Relaxed structures: TiAl

In TiAl, every Ti atom was replaced by Ag or Ta. Each began in the structure of TiAl, and the atoms and the lattice relaxed within its symmetry.

TiAl (P-3m1), relaxed in SCAN (VASP):
{"group": "P-3m1", "cell": {"a": 2.939, "c": 8.88}, "sites": [["Al", "2d", "1/3", "2/3", 0.3775], ["Ti", "2d", "1/3", "2/3", 0.8764]]}

AgAl (P-3m1), relaxed in SCAN (VASP):
{"group": "P-3m1", "cell": {"a": 2.939, "c": 8.776}, "sites": [["Ag", "2d", "1/3", "2/3", 0.8638], ["Al", "2d", "1/3", "2/3", 0.3763]]}

TaAl (P-3m1), unstable to distortion according to a learned potential, relaxed in PBEsol (VASP):
{"group": "P-3m1", "cell": {"a": 2.899, "c": 9.311}, "sites": [["Al", "2d", "1/3", "2/3", 0.3793], ["Ta", "2d", "1/3", "2/3", 0.8648]]}

TaAl (P-3m1), unstable to distortion according to a learned potential, relaxed in PBE (ABINIT):
{"group": "P-3m1", "cell": {"a": 2.927, "c": 9.372}, "sites": [["Al", "2d", "1/3", "2/3", 0.3799], ["Ta", "2d", "1/3", "2/3", 0.8643]]}

TaAl (P-3m1), unstable to distortion according to a learned potential, relaxed in SCAN (VASP):
{"group": "P-3m1", "cell": {"a": 2.888, "c": 9.31}, "sites": [["Al", "2d", "1/3", "2/3", 0.3799], ["Ta", "2d", "1/3", "2/3", 0.8643]]}
